Computed properties of HfZr3Mo2N6 (P-3m1)

The starting structure is that of MoN (P6_3/mmc), with 1/2 of the Mo replaced by Zr and 1/6 of the Mo replaced by Hf in one ordered arrangement.

The geometry is from PBEsol (VASP, 520 eV cutoff) under symmetry constraints. Values from the machine-learned potential PET-MAD-S 1.6 follow a separate relaxation.

Computing times, on virtual CPUs of a shared server
Method | k-points | One run
PBEsol (VASP) | 12×12×2 | 2.5 min on 4 CPUs
PET-MAD-S 1.6 | n/a | under 1 s on 1 CPU
One run is the wall time to compute the 12-atom cell from scratch, at fixed geometry with those k-points, plus any analysis of its bands, orbitals and charges, which differs between methods.

A machine-learned potential finds that this structure, once disturbed, distorts and gains at least 16 meV per atom. The density of states is a broadened average over interpolated bands, and can be 20% or more from the value at the Fermi level itself. The k-mesh alone can make changes of about 3% in the density of states, so its trend here is hardly resolved.

The crystal is trigonal (P-3m1). Its primitive cell in extended XYZ format, in Å:
12
Lattice="0 -2.6062 1.5047 0 2.6062 1.5047 -17.2418 0 0" pbc="T T T"
N -1.377 -0.869 1.505
N -4.397 0.869 1.505
N -7.107 -0.869 1.505
N -10.135 0.869 1.505
N -12.845 -0.869 1.505
N -15.864 0.869 1.505
Zr -2.901 0 0
Zr -8.621 0 0
Zr -14.341 0 0
Mo -5.755 0 0
Mo -11.487 0 0
Hf 0 0 0

Formation energy (eV/atom): PBEsol gives −1.202, PET-MAD-S 1.6 gives −1.183
Volume per atom (Å³): PBEsol gives 11.27, PET-MAD-S 1.6 gives 11.63
Bulk modulus (GPa): PET-MAD-S 1.6 gives 256
Density of states within 0.4 eV of E_F (states/eV per atom): PBEsol gives 0.42

It has no band gap in PBEsol, and the states at the Fermi level are mainly Mo d and Zr d.

At 0 K, PET-MAD-S 1.6 finds it unstable, with imaginary vibration in a supercell of 48 atoms (down to 230i cm⁻¹).